Relaxed structures: Co3Cu3Sn2

In Co3Cu3Sn2, a fraction x of the Cu atoms was replaced by Ag. Every composition used one cell of 8 atoms with 3 of these sites, and the atoms and the lattice relaxed.

Co3Cu3Sn2 (Pmm2), spin-polarized, relaxed in PBE (SIESTA) (doubtful):
{"group": "Pmm2", "cell": {"a": 4.345, "b": 5.397, "c": 4.735}, "sites": [["Co", "1a", 0, 0, 0.8001], ["Co", "2g", 0, 0.2455, 0.3427], ["Cu", "1d", 0.5, 0.5, 0.2134], ["Cu", "2h", 0.5, 0.2445, 0.6535], ["Sn", "1b", 0, 0.5, 0.8421], ["Sn", "1c", 0.5, 0, 0.1519]]}

Co3Cu2AgSn2 (Pmm2), spin-polarized, relaxed in PBE (SIESTA) (doubtful):
{"group": "Pmm2", "cell": {"a": 4.435, "b": 5.745, "c": 4.635}, "sites": [["Ag", "1d", 0.5, 0.5, 0.2073], ["Co", "1a", 0, 0, 0.7963], ["Co", "2g", 0, 0.2227, 0.3374], ["Cu", "2h", 0.5, 0.2348, 0.6727], ["Sn", "1b", 0, 0.5, 0.8089], ["Sn", "1c", 0.5, 0, 0.1673]]}

Co3CuAg2Sn2 (Pmm2), spin-polarized, unstable to distortion according to a learned potential, relaxed in PBE (SIESTA) (doubtful):
{"group": "Pmm2", "cell": {"a": 4.539, "b": 5.542, "c": 4.96}, "sites": [["Ag", "2h", 0.5, 0.2503, 0.6509], ["Co", "1a", 0, 0, 0.8206], ["Co", "2g", 0, 0.2354, 0.3355], ["Cu", "1d", 0.5, 0.5, 0.1925], ["Sn", "1b", 0, 0.5, 0.8624], ["Sn", "1c", 0.5, 0, 0.1516]]}

Co3Ag3Sn2 (Pmm2), spin-polarized, relaxed in PBEsol (VASP):
{"group": "Pmm2", "cell": {"a": 4.515, "b": 5.67, "c": 4.803}, "sites": [["Ag", "1d", 0.5, 0.5, 0.1875], ["Ag", "2h", 0.5, 0.2451, 0.6643], ["Co", "1a", 0, 0, 0.8263], ["Co", "2g", 0, 0.2125, 0.3338], ["Sn", "1b", 0, 0.5, 0.8283], ["Sn", "1c", 0.5, 0, 0.1619]]}

Co3Ag3Sn2 (Pmm2), spin-polarized, relaxed in PBE (SIESTA):
{"group": "Pmm2", "cell": {"a": 4.64, "b": 5.811, "c": 4.924}, "sites": [["Ag", "1d", 0.5, 0.5, 0.1887], ["Ag", "2h", 0.5, 0.2452, 0.6625], ["Co", "1a", 0, 0, 0.8205], ["Co", "2g", 0, 0.2054, 0.3383], ["Sn", "1b", 0, 0.5, 0.8295], ["Sn", "1c", 0.5, 0, 0.1599]]}
